Computed properties of Rh4AuMg3 (P4/mmm)

Rh4AuMg3 was built from Rh4AuIn3 (P4/mmm) by replacing In by Mg.

Method
r2SCAN: meta-GGA DFT (VASP), gave the structure
PBEsol: plane-wave DFT (VASP), relaxed for itself
PET-OMat-S: machine-learned potential, relaxed for itself
BEEF-vdW: plane-wave DFT (VASP), relaxed for itself

Computing times, on virtual CPUs of a shared Intel Xeon server
Method | k-points | One run
r2SCAN (VASP) | 8×8×6 | 3.8 min on 1 CPU
PBEsol (VASP) | 8×8×6 | 85 s on 1 CPU
BEEF-vdW (VASP) | 8×8×6 | 3.1 min on 1 CPU
PET-OMat-S | n/a | under 1 s on 1 CPU
One run is the wall time to compute the 8-atom cell from scratch, at fixed geometry with those k-points, plus any analysis of its bands, orbitals and charges, which differs between methods.

BEEF-vdW is a GGA with nonlocal correlation for dispersion forces, fitted with surface chemistry in mind. The density of states is a broadened average over interpolated bands, and can be 20% or more from the value at the Fermi level itself.

Properties
Property | Method and value
Formation energy (eV/atom) | r2SCAN gives −0.308, PBEsol gives −0.247, PET-OMat-S gives −0.297, BEEF-vdW gives −0.314
Volume per atom (Å³) | r2SCAN gives 14.97, PBEsol gives 14.80, PET-OMat-S gives 15.37, BEEF-vdW gives 15.73
Bulk modulus (GPa) | PET-OMat-S gives 131
Density of states at E_F (states/eV per atom) | r2SCAN gives 0.98, PBEsol gives 1.02, BEEF-vdW gives 1.08

It has no band gap in r2SCAN, and the states at the Fermi level are mainly Rh d.

Stability
At 0 K, PET-OMat-S finds it unstable, with imaginary vibration in a supercell of 64 atoms (down to 37i cm⁻¹).

Structure
{"space_group": "P4/mmm (No. 123)", "abc_angstrom": [4.391, 4.391, 6.21], "angles": [90, 90, 90], "sites": [["Rh", "4i", 0, 0.5, 0.2576], ["Mg", "1b", 0, 0, 0.5], ["Mg", "1c", 0.5, 0.5, 0], ["Mg", "1d", 0.5, 0.5, 0.5], ["Au", "1a", 0, 0, 0]]}